Relaxed structures: CoPt2NiSi2

Hydrostatic pressure was applied to CoPt2NiSi2. The atoms and the lattice relaxed at each pressure.

CoPt2NiSi2 (R3m), relaxed in rev-vdW-DF2 (CP2K):
{"group": "R3m", "cell": {"a": 3.842, "c": 19.508}, "sites": [["Co", "3a", 0, 0, 0.9558], ["Ni", "3a", 0, 0, 0.5434], ["Pt", "3a", 0, 0, 0.1277], ["Pt", "3a", 0, 0, 0.3732], ["Si", "3a", 0, 0, 0.6591], ["Si", "3a", 0, 0, 0.8408]]}

CoPt2NiSi2 (R3m), at 5 GPa, relaxed in r2SCAN (VASP):
{"group": "R3m", "cell": {"a": 3.791, "c": 19.296}, "sites": [["Co", "3a", 0, 0, 0.0445], ["Ni", "3a", 0, 0, 0.4563], ["Pt", "3a", 0, 0, 0.6273], ["Pt", "3a", 0, 0, 0.8718], ["Si", "3a", 0, 0, 0.1592], ["Si", "3a", 0, 0, 0.3409]]}

CoPt2NiSi2 (R3m), at 5 GPa, relaxed in PBEsol (VASP):
{"group": "R3m", "cell": {"a": 3.815, "c": 18.761}, "sites": [["Co", "3a", 0, 0, 0.0432], ["Ni", "3a", 0, 0, 0.4576], ["Pt", "3a", 0, 0, 0.6265], ["Pt", "3a", 0, 0, 0.8725], ["Si", "3a", 0, 0, 0.1608], ["Si", "3a", 0, 0, 0.3393]]}

CoPt2NiSi2 (R3m), at 5 GPa, relaxed in rev-vdW-DF2 (CP2K):
{"group": "R3m", "cell": {"a": 3.827, "c": 19.173}, "sites": [["Co", "3a", 0, 0, 0.0438], ["Ni", "3a", 0, 0, 0.4571], ["Pt", "3a", 0, 0, 0.6266], ["Pt", "3a", 0, 0, 0.8725], ["Si", "3a", 0, 0, 0.1596], ["Si", "3a", 0, 0, 0.3404]]}

CoPt2NiSi2 (R3m), at 10 GPa, relaxed in r2SCAN (VASP):
{"group": "R3m", "cell": {"a": 3.778, "c": 19.015}, "sites": [["Co", "3a", 0, 0, 0.9558], ["Ni", "3a", 0, 0, 0.5434], ["Pt", "3a", 0, 0, 0.128], ["Pt", "3a", 0, 0, 0.3729], ["Si", "3a", 0, 0, 0.6595], ["Si", "3a", 0, 0, 0.8404]]}

CoPt2NiSi2 (R3m), at 10 GPa, relaxed in PBEsol (VASP):
{"group": "R3m", "cell": {"a": 3.804, "c": 18.476}, "sites": [["Co", "3a", 0, 0, 0.9571], ["Ni", "3a", 0, 0, 0.5421], ["Pt", "3a", 0, 0, 0.1274], ["Pt", "3a", 0, 0, 0.3736], ["Si", "3a", 0, 0, 0.6612], ["Si", "3a", 0, 0, 0.8387]]}

CoPt2NiSi2 (R3m), at 10 GPa, relaxed in rev-vdW-DF2 (CP2K):
{"group": "R3m", "cell": {"a": 3.813, "c": 18.874}, "sites": [["Co", "3a", 0, 0, 0.0435], ["Ni", "3a", 0, 0, 0.4574], ["Pt", "3a", 0, 0, 0.6264], ["Pt", "3a", 0, 0, 0.8725], ["Si", "3a", 0, 0, 0.1601], ["Si", "3a", 0, 0, 0.34]]}

CoPt2NiSi2 (R3m), at 20 GPa, relaxed in r2SCAN (VASP):
{"group": "R3m", "cell": {"a": 3.76, "c": 18.47}, "sites": [["Co", "3a", 0, 0, 0.0435], ["Ni", "3a", 0, 0, 0.4573], ["Pt", "3a", 0, 0, 0.6268], ["Pt", "3a", 0, 0, 0.8722], ["Si", "3a", 0, 0, 0.1606], ["Si", "3a", 0, 0, 0.3396]]}

CoPt2NiSi2 (R3m), at 20 GPa, relaxed in PBEsol (VASP):
{"group": "R3m", "cell": {"a": 3.785, "c": 17.972}, "sites": [["Co", "3a", 0, 0, 0.9577], ["Ni", "3a", 0, 0, 0.5416], ["Pt", "3a", 0, 0, 0.1273], ["Pt", "3a", 0, 0, 0.3737], ["Si", "3a", 0, 0, 0.662], ["Si", "3a", 0, 0, 0.8377]]}

CoPt2NiSi2 (R3m), at 20 GPa, relaxed in rev-vdW-DF2 (CP2K):
{"group": "R3m", "cell": {"a": 3.791, "c": 18.359}, "sites": [["Co", "3a", 0, 0, 0.0429], ["Ni", "3a", 0, 0, 0.458], ["Pt", "3a", 0, 0, 0.6263], ["Pt", "3a", 0, 0, 0.8726], ["Si", "3a", 0, 0, 0.161], ["Si", "3a", 0, 0, 0.3393]]}
